Relaxed structures: MnFeCoNi

Films of MnFeCoNi with (11-20) faces were cut to different thicknesses. Each has the bulk's composition, and bare surfaces. The in-plane lattice was held at the bulk's, and all atoms relaxed.

MnFeCoNi (P3m1), spin-polarized, relaxed in r2SCAN (doubtful):
{"group": "P3m1", "cell": {"a": 2.561, "c": 8.323}, "sites": [["Co", "1a", 0, 0, 0.5075], ["Fe", "1c", "2/3", "1/3", 0.2538], ["Mn", "1a", 0, 0, 0.9932], ["Ni", "1c", "2/3", "1/3", 0.7455]]}

The (11-20) surface of MnFeCoNi (P3m1), 3.7 Å film, spin-polarized, relaxed in PBEsol (doubtful: the cells may differ in a second way, such as a distortion that only some of them made, so their differences needn't come from the stated change):
12
Lattice="7.8565 0 0 0 4.2368 0 0 0 15.4462" pbc="T T F"
Mn 0.165 1.702 6.185
Fe 5.695 3.943 6.4
Co 4.023 2.112 6.547
Ni 1.923 3.545 6.507
Ni 1.977 1.433 7.723
Fe 6.024 1.806 7.723
Mn 7.741 3.833 7.723
Co 3.855 4.219 7.723
Co 4.023 2.112 8.899
Ni 1.923 3.545 8.939
Fe 5.695 3.943 9.047
Mn 0.165 1.702 9.261

The (11-20) surface of MnFeCoNi (P3m1), 3.7 Å film, spin-polarized, relaxed in r2SCAN:
12
Lattice="8.3237 0 0 0 4.4353 0 0 0 15.4462" pbc="T T F"
Mn 0.218 1.785 6.207
Fe 5.938 4.249 6.488
Co 4.291 2.215 6.604
Ni 2.055 3.587 6.572
Ni 2.129 1.409 7.723
Fe 6.422 1.975 7.723
Mn 8.228 4.012 7.723
Co 3.997 4.416 7.723
Co 4.291 2.215 8.842
Ni 2.055 3.587 8.874
Fe 5.938 4.249 8.958
Mn 0.218 1.785 9.239

The (11-20) surface of MnFeCoNi (P3m1), 4.9 Å film, spin-polarized, relaxed in PBEsol (doubtful: the cells may differ in a second way, such as a distortion that only some of them made, so their differences needn't come from the stated change):
16
Lattice="7.8565 0 0 0 4.2368 0 0 0 16.6694" pbc="T T F"
Mn 0.115 1.852 6.183
Fe 5.941 3.888 6.421
Co 3.86 2.034 6.543
Ni 1.914 3.488 6.532
Fe 5.891 1.822 7.602
Co 3.969 4.143 7.62
Ni 1.929 1.327 7.699
Mn 7.807 4.043 7.752
Mn 7.807 1.925 8.917
Co 3.969 2.024 9.05
Ni 1.929 3.445 8.971
Fe 5.891 3.941 9.067
Ni 1.914 1.37 10.137
Co 3.86 4.152 10.127
Fe 5.941 1.769 10.248
Mn 0.115 3.97 10.486

The (11-20) surface of MnFeCoNi (P3m1), 4.9 Å film, spin-polarized, relaxed in r2SCAN (doubtful):
16
Lattice="8.3237 0 0 0 4.4353 0 0 0 16.6694" pbc="T T F"
Mn 0.117 1.857 6.087
Fe 6.017 4.281 6.42
Co 4.208 2.152 6.569
Ni 2.166 3.509 6.609
Ni 2.052 1.344 7.616
Fe 6.27 2.057 7.637
Mn 0.03 4.067 7.59
Co 4.112 4.388 7.704
Co 4.112 2.17 8.965
Fe 6.27 4.275 9.033
Mn 0.03 1.849 9.079
Ni 2.052 3.562 9.053
Ni 2.166 1.291 10.06
Co 4.208 4.37 10.1
Fe 6.017 2.064 10.25
Mn 0.117 4.075 10.583

The (11-20) surface of MnFeCoNi (P3m1), 6.1 Å film, spin-polarized, relaxed in PBEsol (doubtful):
20
Lattice="7.8565 0 0 0 4.2368 0 0 0 17.8925" pbc="T T F"
Mn 0.153 1.817 6.069
Fe 5.828 4.067 6.301
Co 3.877 1.934 6.48
Ni 1.972 3.443 6.477
Fe 5.904 1.938 7.522
Mn 7.843 3.964 7.623
Co 3.938 4.098 7.613
Ni 1.933 1.299 7.676
Mn 7.794 1.925 8.946
Co 3.998 1.963 8.946
Ni 1.961 3.411 8.946
Fe 5.842 4.072 8.946
Ni 1.933 1.299 10.217
Mn 7.843 3.964 10.27
Co 3.938 4.098 10.279
Fe 5.904 1.938 10.37
Co 3.877 1.934 11.413
Ni 1.972 3.443 11.416
Fe 5.828 4.067 11.592
Mn 0.153 1.817 11.823

The (11-20) surface of MnFeCoNi (P3m1), 6.1 Å film, spin-polarized, relaxed in r2SCAN (doubtful):
20
Lattice="8.3237 0 0 0 4.4353 0 0 0 17.8925" pbc="T T F"
Mn 0.246 1.835 6.038
Fe 5.92 4.237 6.355
Co 4.22 2.162 6.553
Ni 2.118 3.572 6.56
Mn 8.24 4.061 7.502
Ni 2.143 1.378 7.64
Fe 6.319 2.01 7.555
Co 4.074 4.365 7.685
Mn 0.166 1.842 8.946
Co 4.214 2.158 8.946
Ni 2.015 3.627 8.946
Fe 6.119 4.273 8.946
Co 4.074 4.365 10.208
Ni 2.143 1.378 10.253
Fe 6.319 2.01 10.337
Mn 8.24 4.061 10.39
Co 4.22 2.162 11.339
Ni 2.118 3.572 11.333
Fe 5.92 4.237 11.537
Mn 0.246 1.835 11.855

The (11-20) surface of MnFeCoNi (P3m1), 7.3 Å film, spin-polarized, relaxed in PBEsol (doubtful):
24
Lattice="7.8565 0 0 0 4.2368 0 0 0 19.1156" pbc="T T F"
Mn 0.074 2.047 6.376
Ni 1.983 3.573 6.535
Fe 5.792 3.563 6.489
Co 3.928 2.065 6.559
Ni 1.949 1.414 7.724
Fe 5.913 1.498 7.694
Co 3.949 4.217 7.698
Mn 7.798 4.205 7.675
Ni 1.948 3.53 8.942
Co 3.991 2.111 8.957
Mn 7.807 2.125 8.973
Fe 5.935 3.546 8.953
Mn 7.807 0.006 10.143
Ni 1.948 1.412 10.174
Fe 5.935 1.428 10.163
Co 3.991 4.229 10.158
Co 3.949 2.099 11.418
Mn 7.798 2.087 11.44
Ni 1.949 3.532 11.392
Fe 5.913 3.617 11.422
Fe 5.792 1.444 12.627
Ni 1.983 1.455 12.58
Co 3.928 4.183 12.556
Mn 0.074 4.166 12.74
